Relaxed structures: GeSi4C

Films of GeSi4C with (11-20) faces were cut to different thicknesses. Each has the bulk's composition, and bare surfaces. Indices refer to the conventional cell of the ordered crystal (P3m1). The in-plane lattice was held at the bulk's, and all atoms relaxed.

GeSi4C (P3m1), relaxed in PBEsol (GPAW):
{"group": "P3m1", "cell": {"a": 3.646, "c": 9.039}, "sites": [["C", "1b", "1/3", "2/3", 0.0734], ["Ge", "1c", "2/3", "1/3", 0.1402], ["Si", "1a", 0, 0, 0.5039], ["Si", "1a", 0, 0, 0.7629], ["Si", "1b", "1/3", "2/3", 0.8631], ["Si", "1c", "2/3", "1/3", 0.4065]]}

GeSi4C (P3m1), relaxed in PBE (CP2K):
{"group": "P3m1", "cell": {"a": 3.677, "c": 9.067}, "sites": [["C", "1b", "1/3", "2/3", 0.0712], ["Ge", "1c", "2/3", "1/3", 0.1408], ["Si", "1a", 0, 0, 0.5041], ["Si", "1a", 0, 0, 0.7636], ["Si", "1b", "1/3", "2/3", 0.8617], ["Si", "1c", "2/3", "1/3", 0.4086]]}

The (11-20) surface of GeSi4C (P3m1), 3.6 Å film, relaxed in PBEsol (GPAW):
12
Lattice="9.039 0 0 0 6.3156 0 0 0 14.822" pbc="T T F"
Si 2.329 2.8 6.101
Si 5.419 5.183 6.134
C 8.501 0.913 7.145
Si 4.362 3.337 7.157
Ge 7.512 5.603 7.255
Si 1.254 1.111 7.354
Si 1.254 4.269 7.468
Ge 7.512 2.445 7.567
Si 4.362 0.179 7.665
C 8.501 4.071 7.677
Si 5.419 2.025 8.688
Si 2.329 5.957 8.721

The (11-20) surface of GeSi4C (P3m1), 3.6 Å film, relaxed in PBE (CP2K):
12
Lattice="9.0671 0 0 0 6.3691 0 0 0 14.822" pbc="T T F"
Si 2.321 2.827 6.099
Si 5.424 5.247 6.144
Si 4.381 3.355 7.121
C 8.534 0.918 7.171
Si 1.258 1.115 7.349
Ge 7.55 5.645 7.257
Si 1.258 4.3 7.473
Ge 7.55 2.46 7.565
Si 4.381 0.171 7.701
C 8.534 4.103 7.651
Si 5.424 2.063 8.678
Si 2.321 6.011 8.723

The (11-20) surface of GeSi4C (P3m1), 5.5 Å film, relaxed in PBEsol (GPAW):
18
Lattice="9.039 0 0 0 6.3156 0 0 0 16.644" pbc="T T F"
Si 5.378 5.371 6.034
Si 2.018 3.375 6.086
Si 4.284 3.434 6.89
Si 1.358 1.308 7.015
Ge 7.663 5.392 6.952
C 8.628 0.79 7.546
Si 5.183 1.84 8.322
Ge 7.501 2.282 8.322
Si 1.23 3.842 8.322
C 8.376 4.074 8.322
Si 4.759 5.807 8.322
Si 2.42 5.972 8.322
C 8.628 0.79 9.098
Si 1.358 1.308 9.629
Ge 7.663 5.392 9.692
Si 4.284 3.434 9.754
Si 2.018 3.375 10.558
Si 5.378 5.371 10.61

The (11-20) surface of GeSi4C (P3m1), 5.5 Å film, relaxed in PBE (CP2K):
18
Lattice="9.0671 0 0 0 6.3691 0 0 0 16.644" pbc="T T F"
Si 5.372 5.42 6.031
Si 1.985 3.352 6.076
Si 4.287 3.435 6.774
Ge 7.744 5.416 6.882
Si 1.353 1.268 6.977
C 8.65 0.806 7.546
Si 5.183 1.941 8.322
Ge 7.531 2.32 8.322
Si 1.254 3.916 8.322
C 8.417 4.131 8.322
Si 4.794 5.934 8.322
Si 2.445 6.053 8.322
C 8.65 0.806 9.098
Si 1.353 1.268 9.667
Ge 7.744 5.416 9.762
Si 4.287 3.435 9.87
Si 1.985 3.352 10.568
Si 5.372 5.42 10.613

The (11-20) surface of GeSi4C (P3m1), 7.3 Å film, relaxed in PBEsol (GPAW):
24
Lattice="9.039 0 0 0 6.3156 0 0 0 18.466" pbc="T T F"
Si 5.453 5.35 5.949
Si 2.024 3.376 6.049
Si 4.312 3.479 6.796
Si 1.237 1.296 6.854
C 8.538 0.857 7.067
Ge 7.643 5.417 7.079
Si 4.61 6.051 8.088
Si 1.271 4.036 8.243
Si 5.291 1.998 8.318
Ge 7.713 2.1 8.344
Si 2.259 6.153 8.303
C 8.401 4.095 8.368
C 8.401 0.938 10.098
Si 5.291 5.156 10.148
Ge 7.713 5.258 10.122
Si 1.271 0.878 10.223
Si 2.259 2.996 10.163
Si 4.61 2.893 10.378
Ge 7.643 2.259 11.387
C 8.538 4.015 11.399
Si 1.237 4.453 11.612
Si 4.312 0.321 11.67
Si 2.024 0.218 12.417
Si 5.453 2.192 12.517

The (11-20) surface of GeSi4C (P3m1), 7.3 Å film, relaxed in PBE (CP2K):
24
Lattice="9.0671 0 0 0 6.3691 0 0 0 18.466" pbc="T T F"
Si 2.024 3.361 6.034
Si 5.431 5.408 5.975
Si 4.323 3.473 6.74
Si 1.236 1.263 6.816
C 8.568 0.859 7.054
Ge 7.674 5.459 7.056
Si 4.613 6.155 8.115
Si 1.299 4.081 8.225
Si 5.306 2.041 8.302
Ge 7.741 2.133 8.306
C 8.461 4.138 8.334
Si 2.259 6.214 8.307
C 8.461 0.953 10.132
Si 1.299 0.896 10.241
Si 2.259 3.029 10.159
Si 5.306 5.226 10.164
Ge 7.741 5.318 10.16
Si 4.613 2.97 10.351
Ge 7.674 2.274 11.41
C 8.568 4.043 11.412
Si 1.236 4.447 11.65
Si 4.323 0.288 11.726
Si 2.024 0.176 12.432
Si 5.431 2.224 12.491
